Relaxed structures: Pb3SSe2

In Pb3SSe2, one Se atom in 10 was replaced by P or As. All runs used one cell of 30 atoms, in which the atoms and the lattice relaxed.

Pb3SSe2 (I4/mmm), relaxed in r2SCAN (VASP):
{"group": "I4/mmm", "cell": {"a": 4.324, "c": 18.335}, "sites": [["Pb", "2a", 0, 0, 0], ["Pb", "4e", 0, 0, 0.3371], ["S", "2b", 0, 0, 0.5], ["Se", "4e", 0, 0, 0.1668]]}

P substituting for Se in Pb3SSe2 (I4/mmm), 1 in 10, relaxed in r2SCAN (VASP):
{"group": "I4", "cell": {"a": 9.626, "c": 18.231}, "sites": [["P", "2a", 0, 0, 0.7661], ["Pb", "2a", 0, 0, 0.263], ["Pb", "2a", 0, 0, 0.6056], ["Pb", "2a", 0, 0, 0.9262], ["Pb", "8c", 0.0973, 0.7126, 0.7625], ["Pb", "8c", 0.0975, 0.7021, 0.1007], ["Pb", "8c", 0.099, 0.7009, 0.4368], ["S", "2a", 0, 0, 0.1014], ["S", "8c", 0.1004, 0.7001, 0.6004], ["Se", "2a", 0, 0, 0.4335], ["Se", "8c", 0.0997, 0.6998, 0.2674], ["Se", "8c", 0.1, 0.7003, 0.9332]]}

P substituting for Se in Pb3SSe2 (I4/mmm), 1 in 10, relaxed in PBEsol (VASP):
{"group": "I4", "cell": {"a": 9.509, "c": 18.011}, "sites": [["P", "2a", 0, 0, 0.7663], ["Pb", "2a", 0, 0, 0.2628], ["Pb", "2a", 0, 0, 0.6057], ["Pb", "2a", 0, 0, 0.9274], ["Pb", "8c", 0.0977, 0.7125, 0.7627], ["Pb", "8c", 0.0978, 0.7017, 0.1007], ["Pb", "8c", 0.0992, 0.7008, 0.4369], ["S", "2a", 0, 0, 0.1001], ["S", "8c", 0.1002, 0.7, 0.6002], ["Se", "2a", 0, 0, 0.4332], ["Se", "8c", 0.0985, 0.6991, 0.2676], ["Se", "8c", 0.1, 0.7002, 0.933]]}

As substituting for Se in Pb3SSe2 (I4/mmm), 1 in 10, relaxed in r2SCAN (VASP):
{"group": "I4", "cell": {"a": 9.642, "c": 18.265}, "sites": [["As", "2a", 0, 0, 0.7667], ["Pb", "2a", 0, 0, 0.2629], ["Pb", "2a", 0, 0, 0.6037], ["Pb", "2a", 0, 0, 0.9304], ["Pb", "8c", 0.0978, 0.7012, 0.1005], ["Pb", "8c", 0.0988, 0.7079, 0.7625], ["Pb", "8c", 0.0994, 0.7005, 0.437], ["S", "2a", 0, 0, 0.1013], ["S", "8c", 0.1001, 0.6995, 0.6001], ["Se", "2a", 0, 0, 0.4327], ["Se", "8c", 0.1, 0.6999, 0.9334], ["Se", "8c", 0.1004, 0.7004, 0.2672]]}

As substituting for Se in Pb3SSe2 (I4/mmm), 1 in 10, relaxed in PBEsol (VASP):
{"group": "I4", "cell": {"a": 9.526, "c": 18.046}, "sites": [["As", "2a", 0, 0, 0.7671], ["Pb", "2a", 0, 0, 0.2629], ["Pb", "2a", 0, 0, 0.6034], ["Pb", "2a", 0, 0, 0.9316], ["Pb", "8c", 0.0989, 0.7011, 0.1004], ["Pb", "8c", 0.099, 0.7073, 0.7626], ["Pb", "8c", 0.0996, 0.7005, 0.4369], ["S", "2a", 0, 0, 0.1006], ["S", "8c", 0.1002, 0.6995, 0.5999], ["Se", "2a", 0, 0, 0.4325], ["Se", "8c", 0.0996, 0.6999, 0.2675], ["Se", "8c", 0.1, 0.6998, 0.9331]]}
